Relaxed structures: Sr4Ir4Ga2SiGe

A uniaxial stress strained Sr4Ir4Ga2SiGe along [100]. Positive strain is tensile. Indices refer to the conventional cell of the ordered crystal (I4mm). On the tetragonal axes of the simpler crystal in which Si and Ge aren't told apart, [100] is of the type <110>. The atoms and the rest of the lattice relaxed, so that the only stress is the imposed one.

Sr4Ir4Ga2SiGe (I4mm), -1.2% uniaxial strain along [100], relaxed in r2SCAN (VASP):
{"group": "Imm2", "cell": {"a": 5.975, "b": 6.054, "c": 15.427}, "sites": [["Ga", "2a", 0, 0, 0.2546], ["Ga", "2a", 0, 0, 0.7544], ["Ge", "2b", 0, 0.5, 0.9264], ["Ir", "8e", 0.2491, 0.2513, 0.3434], ["Si", "2b", 0, 0.5, 0.4144], ["Sr", "2a", 0, 0, 0.498], ["Sr", "2a", 0, 0, 0.998], ["Sr", "2b", 0, 0.5, 0.1834], ["Sr", "2b", 0, 0.5, 0.6844]]}

Sr4Ir4Ga2SiGe (I4mm), -1.2% uniaxial strain along [100], relaxed in PBEsol (VASP):
{"group": "Imm2", "cell": {"a": 5.925, "b": 6.005, "c": 15.189}, "sites": [["Ga", "2a", 0, 0, 0.2524], ["Ga", "2a", 0, 0, 0.7521], ["Ge", "2b", 0, 0.5, 0.9291], ["Ir", "8e", 0.2496, 0.2508, 0.3433], ["Si", "2b", 0, 0.5, 0.4165], ["Sr", "2a", 0, 0, 0.4997], ["Sr", "2a", 0, 0, 0.9998], ["Sr", "2b", 0, 0.5, 0.1819], ["Sr", "2b", 0, 0.5, 0.6824]]}

Sr4Ir4Ga2SiGe (I4mm), +1.2% uniaxial strain along [100], relaxed in r2SCAN (VASP):
{"group": "Imm2", "cell": {"a": 6.04, "b": 6.121, "c": 15.198}, "sites": [["Ga", "2a", 0, 0, 0.2458], ["Ga", "2a", 0, 0, 0.7462], ["Ge", "2b", 0, 0.5, 0.5735], ["Ir", "8e", 0.2487, 0.2518, 0.1566], ["Si", "2b", 0, 0.5, 0.0849], ["Sr", "2a", 0, 0, 0.0018], ["Sr", "2a", 0, 0, 0.5017], ["Sr", "2b", 0, 0.5, 0.317], ["Sr", "2b", 0, 0.5, 0.8156]]}

Sr4Ir4Ga2SiGe (I4mm), +1.2% uniaxial strain along [100], relaxed in PBEsol (VASP):
{"group": "Imm2", "cell": {"a": 5.989, "b": 6.069, "c": 14.998}, "sites": [["Ga", "2a", 0, 0, 0.2477], ["Ga", "2a", 0, 0, 0.7481], ["Ge", "2b", 0, 0.5, 0.5711], ["Ir", "8e", 0.2492, 0.2513, 0.1566], ["Si", "2b", 0, 0.5, 0.0831], ["Sr", "2a", 0, 0, 0.0004], ["Sr", "2a", 0, 0, 0.5003], ["Sr", "2b", 0, 0.5, 0.3182], ["Sr", "2b", 0, 0.5, 0.8174]]}

Sr4Ir4Ga2SiGe (I4mm), +2.4% uniaxial strain along [100], relaxed in r2SCAN (VASP):
{"group": "Imm2", "cell": {"a": 6.033, "b": 6.193, "c": 15.098}, "sites": [["Ga", "2a", 0, 0, 0.2457], ["Ga", "2a", 0, 0, 0.7465], ["Ge", "2b", 0, 0.5, 0.5735], ["Ir", "8e", 0.2487, 0.2524, 0.1566], ["Si", "2b", 0, 0.5, 0.0846], ["Sr", "2a", 0, 0, 0.0018], ["Sr", "2a", 0, 0, 0.5016], ["Sr", "2b", 0, 0.5, 0.3171], ["Sr", "2b", 0, 0.5, 0.8157]]}

Sr4Ir4Ga2SiGe (I4mm), +2.4% uniaxial strain along [100], relaxed in PBEsol (VASP):
{"group": "Imm2", "cell": {"a": 5.981, "b": 6.141, "c": 14.912}, "sites": [["Ga", "2a", 0, 0, 0.2474], ["Ga", "2a", 0, 0, 0.7484], ["Ge", "2b", 0, 0.5, 0.5713], ["Ir", "8e", 0.2492, 0.2519, 0.1566], ["Si", "2b", 0, 0.5, 0.0829], ["Sr", "2a", 0, 0, 0.0005], ["Sr", "2a", 0, 0, 0.5002], ["Sr", "2b", 0, 0.5, 0.3183], ["Sr", "2b", 0, 0.5, 0.8173]]}

Sr4Ir4Ga2SiGe (I4mm), +2.4% uniaxial strain along [100], other dimensions held, relaxed in r2SCAN (VASP):
{"group": "Imm2", "cell": {"a": 6.048, "b": 6.193, "c": 15.304}, "sites": [["Ga", "2a", 0, 0, 0.2442], ["Ga", "2a", 0, 0, 0.7453], ["Ge", "2b", 0, 0.5, 0.5747], ["Ir", "8e", 0.2488, 0.2524, 0.1566], ["Si", "2b", 0, 0.5, 0.0861], ["Sr", "2a", 0, 0, 0.0033], ["Sr", "2a", 0, 0, 0.503], ["Sr", "2b", 0, 0.5, 0.3157], ["Sr", "2b", 0, 0.5, 0.8143]]}

Sr4Ir4Ga2SiGe (I4mm), +2.4% uniaxial strain along [100], other dimensions held, relaxed in PBEsol (VASP):
{"group": "Imm2", "cell": {"a": 5.997, "b": 6.141, "c": 15.09}, "sites": [["Ga", "2a", 0, 0, 0.2463], ["Ga", "2a", 0, 0, 0.7471], ["Ge", "2b", 0, 0.5, 0.5725], ["Ir", "8e", 0.2492, 0.2519, 0.1566], ["Si", "2b", 0, 0.5, 0.0842], ["Sr", "2a", 0, 0, 0.0017], ["Sr", "2a", 0, 0, 0.5015], ["Sr", "2b", 0, 0.5, 0.3171], ["Sr", "2b", 0, 0.5, 0.816]]}
